Triclinic V4Fe2O9F3 from first principles

The starting structure is that of V2O3F (C2), with the V on one of its sites replaced by Fe.

Method
VASP relaxed the atoms and the lattice in PBE+U, with PBE PAW potentials (O, F, V_pv, Fe_pv), a 520 eV cutoff, Gaussian smearing of 0.05 eV, U = 3.25 eV on V d, U = 5.3 eV on Fe d and 4×4×4 k-points along the computed cell's own vectors. r2SCAN was run once at that geometry, with no U, from the same starting spins. The spins are collinear and spin–orbit coupling is left out, so no moment has an orbital part. An atom's moment is the part within a sphere round it, so the atoms' moments needn't add up to the cell's. In a test, such moments on V to Ni lay typically 0.2 to 0.4 μB from measured ordered moments. In a test, a search of spin orders like the one below ended with antiparallel spins for three in four known antiferromagnets, and with parallel ones for seven in eight ferromagnets.

Computing times, on virtual CPUs of a shared server
Method | k-points | Work | Runs | Total CPU time
PBE+U (VASP) | 4×4×4 | 1 cell of 18 atoms, relaxed | 17 | 13 h
r2SCAN (VASP) | 4×4×4 | 1 cell of 18 atoms, fixed geometry | 1 | 1.6 h
A total includes any relaxation, mostly from another method's geometry, and further runs for band edges, spin states, other properties or references, whose cells and meshes can differ.

The PBE+U formation energy is against the pure elements, each relaxed by the same method but with no U on V or Fe. It includes the fitted corrections of Wang et al. (2021) that the Materials Project uses: −0.687 eV for each O, −0.462 eV for each F, −1.700 eV for each V and −2.256 eV for each Fe. In a test on known compounds, such values lay typically 0.05 eV per atom from measured enthalpies, and over 0.18 in one case of ten. It doesn't show whether the crystal is stable against other compounds.

Structure
The crystal is triclinic (P1). Its 18-atom cell in JSON:
{"lattice_angstrom": [[4.4018, -3.4445, 0.0314], [4.4047, 3.4481, 0.0198], [-2.5087, -0.0122, 6.5644]], "species": ["O", "O", "O", "O", "O", "O", "O", "O", "O", "F", "F", "F", "V", "V", "V", "V", "Fe", "Fe"], "fractional": [[0.2328, 0.2266, 0.0255], [0.567, 0.5624, 0.3704], [0.9164, 0.9011, 0.702], [0.1005, 0.0878, 0.2928], [0.7743, 0.7742, 0.9641], [0.4366, 0.4252, 0.6434], [0.6507, 0.0247, 0.3389], [0.9818, 0.348, 0.6626], [0.6926, 0.3017, 0.9972], [0.0313, 0.6375, 0.3392], [0.3618, 0.975, 0.6621], [0.2994, 0.6873, 0.9945], [0.6648, 0.6712, 0.1707], [0.3231, 0.3322, 0.825], [0.9791, 0.018, 0.4943], [0.95, 0.0445, 0.9964], [0.3622, 0.3079, 0.3312], [0.6986, 0.6407, 0.6659]]}

Spin moments in μB, in the same order of atoms:
PBE+U: 0.10 0.23 0.10 0.09 0.11 0.16 0.12 0.10 −0.03 0.02 0.02 0.00 −1.82 −0.97 −0.95 1.01 4.30 4.30
r2SCAN: 0.14 0.28 0.13 0.11 0.14 0.21 0.15 0.13 −0.04 0.01 0.01 −0.01 −1.65 −0.98 −0.92 0.95 4.09 4.09

Results
Net spin moment of the 18-atom cell: PBE+U gives 7.00 μB, r2SCAN gives 7.00 μB
Formation energy: PBE+U gives −2.400 eV/atom
Volume: PBE+U gives 11.09 Å³ per atom

In PBE+U the state given has antiparallel spins that don't cancel, and a gap at the computed k-points. Its spins started with sizes of 3 μB on V and 5 μB on Fe. The crystal was first relaxed from a start with parallel spins, and two other patterns of signs were then tried at that geometry. The lower lay 4 meV per atom of Fe or V below the first state, so it was relaxed in its turn and was taken further. The first had parallel spins, with a net moment of 15.00 μB for this cell. So small a difference leaves the true order open. While the symmetry was kept, the lowest of these states had partly filled d levels and no gap. So it was relaxed again with no symmetry, which lets the d orbitals fill otherwise. That lowered it by 13 meV per atom, and gave the structure and values here. The orders weren't compared again. Any distortions of under 0.02 Å were then averaged out. The crystal started in the space group C2 and ended in P1. That change may belong to this one state at 0 K, and need not be seen in a sample.